Trigonal Al8P3As5 from first principles

This crystal was derived from Ga8P3As5 (P3m1; itself made from GaAs by substitution) by replacing Ga by Al.

Our DFT code relaxed the cell in r2SCAN, with our DFT code's soft PAW datasets, plane waves to 500 eV, Gaussian smearing of 0.02 eV. That geometry also served for the hybrid HSE06 (VASP).

Computing times, on virtual CPUs of a shared AMD EPYC server
Method | k-points | One run
r2SCAN (our DFT code) | 8×8×1 | 76 s on 1 CPU
TASK (VASP) | 8×8×1 | not given
r2SCAN+D4 (our DFT code) | 8×8×1 | 31 s on 1 CPU
B3PW91 (VASP) | 4×4×1 | not given
HSE06 (VASP) | 4×4×1 | not given
One run is the wall time to compute the 16-atom cell from scratch, at fixed geometry with those k-points, plus any analysis of its bands, orbitals and charges, which differs between methods.

The formation energy's elemental references include orthorhombic P. For the thermal conductivity, force constants were fitted to randomly displaced supercells, with k-meshes of their own, for the phonons' Boltzmann equation with three-phonon, four-phonon and isotope scattering. The crystal is perfect, ordered and at its 0 K volume, and conduction and scattering by electrons are left out. With r2SCAN or PBEsol, half of about 90 measured crystals came within a fifth and nine in ten within a factor of 2, not counting the softest and most anharmonic, for which no value is given. A random alloy can conduct several times less than an ordered one, and tens of times less if its masses differ widely. A learned potential lacks long-range dipole forces, and is typically 10 to 25% from DFT.

The crystal is trigonal (P3m1). Its primitive cell in POSCAR format:
Al8P3As5
1.0
3.9527 0 0
-1.9763 3.4231 0
0 0 25.9989
P Al As
3 8 5
Direct
0.3333 0.6667 0.0962
0.3333 0.6667 0.3446
0.6667 0.3333 0.4655
0.3333 0.6667 0.2529
0.6667 0.3333 0.1252
0.3333 0.6667 0.4945
0.6667 0.3333 0.3738
0.3333 0.6667 0.7495
0.6667 0.3333 0.6221
0.3333 0.6667 0.0046
0.6667 0.3333 0.877
0.6667 0.3333 0.22
0.3333 0.6667 0.5893
0.6667 0.3333 0.7168
0.3333 0.6667 0.8442
0.6667 0.3333 0.9717

At 0 K, r2SCAN finds no imaginary vibration at the zone centre.

Property | Method and value
Band gap (eV) | r2SCAN gives 1.92, HSE06 gives 2.28
Formation energy (eV/atom) | r2SCAN gives −0.664
Volume per atom (Å³) | r2SCAN gives 21.99
Mean lattice thermal conductivity at 300 K (W/(m K)) | r2SCAN gives 48.4

In r2SCAN the gap is indirect; the valence edge is mainly As p; the conduction edge is mainly Al p and Al s. PBEsol+D3(BJ) in the program GPAW disagrees on the formation energy, giving −0.407 eV/atom. PBEsol in our DFT code disagrees on the mean lattice thermal conductivity at 300 K, giving 34.3 W/(m K).